Relaxed structures: CoPt

The amount of Cr in CoPt was varied, by putting it in place of one Pt atom in cells of 32, 16 and 8 atoms. In each cell the atoms and the lattice relaxed.

Cr substituting for Pt in CoPt (P4/mmm), 12.5% Cr, spin-polarized, relaxed in r2SCAN:
{"group": "I4/mmm", "cell": {"a": 7.53, "c": 7.508}, "sites": [["Co", "16n", 0, 0.2473, 0.2467], ["Cr", "2b", 0, 0, 0.5], ["Pt", "2a", 0, 0, 0], ["Pt", "4c", 0, 0.5, 0], ["Pt", "8h", 0.2445, 0.2445, 0.5]]}

Cr substituting for Pt in CoPt (P4/mmm), 12.5% Cr, spin-polarized, relaxed in PBEsol (doubtful):
{"group": "I4/mmm", "cell": {"a": 7.454, "c": 7.295}, "sites": [["Co", "16n", 0, 0.2445, 0.2504], ["Cr", "2b", 0, 0, 0.5], ["Pt", "2a", 0, 0, 0], ["Pt", "4c", 0, 0.5, 0], ["Pt", "8h", 0.2443, 0.2443, 0.5]]}

Cr substituting for Pt in CoPt (P4/mmm), 25% Cr, spin-polarized, relaxed in r2SCAN:
{"group": "I4/mmm", "cell": {"a": 5.387, "c": 7.371}, "sites": [["Co", "8f", 0.25, 0.25, 0.25], ["Cr", "2b", 0, 0, 0.5], ["Pt", "2a", 0, 0, 0], ["Pt", "4c", 0, 0.5, 0]]}

Cr substituting for Pt in CoPt (P4/mmm), 25% Cr, spin-polarized, relaxed in PBEsol:
{"group": "I4/mmm", "cell": {"a": 5.235, "c": 7.19}, "sites": [["Co", "8f", 0.25, 0.25, 0.25], ["Cr", "2b", 0, 0, 0.5], ["Pt", "2a", 0, 0, 0], ["Pt", "4c", 0, 0.5, 0]]}
